Relaxed structures: Al3As2Sb

In Al3As2Sb, one Sb atom in 4 was replaced by P or Te. All runs used one cell of 24 atoms, in which the atoms and the lattice relaxed.

P substituting for Sb in Al3As2Sb (P3m1), 1 in 4, relaxed in PBEsol (Quantum ESPRESSO):
{"group": "P3m1", "cell": {"a": 8.177, "c": 10.0}, "sites": [["Al", "1a", 0, 0, 0.5755], ["Al", "1b", "1/3", "2/3", 0.232], ["Al", "1c", "2/3", "1/3", 0.9263], ["Al", "3d", 0.0001, 0.5001, 0.598], ["Al", "3d", 0.1647, 0.3295, 0.9136], ["Al", "3d", 0.3114, 0.1557, 0.2437], ["As", "1b", "1/3", "2/3", 0.9856], ["As", "1c", "2/3", "1/3", 0.6791], ["As", "3d", 0.1639, 0.3277, 0.6678], ["As", "3d", 0.3291, 0.1646, 0.9981], ["P", "1a", 0, 0, 0.3333], ["Sb", "3d", 0.5005, 0.001, 0.3348]]}

Te substituting for Sb in Al3As2Sb (P3m1), 1 in 4, relaxed in PBEsol (Quantum ESPRESSO):
{"group": "P3m1", "cell": {"a": 8.287, "c": 10.078}, "sites": [["Al", "1a", 0, 0, 0.6097], ["Al", "1b", "1/3", "2/3", 0.2293], ["Al", "1c", "2/3", "1/3", 0.9207], ["Al", "3d", 0.1665, 0.3329, 0.9159], ["Al", "3d", 0.3445, 0.1722, 0.2314], ["Al", "3d", 0.501, 0.002, 0.6021], ["As", "1b", "1/3", "2/3", 0.9867], ["As", "1c", "2/3", "1/3", 0.6754], ["As", "3d", 0.1672, 0.3345, 0.6709], ["As", "3d", 0.3309, 0.1654, 0.9897], ["Sb", "3d", 0.0041, 0.5021, 0.3378], ["Te", "1a", 0, 0, 0.3344]]}
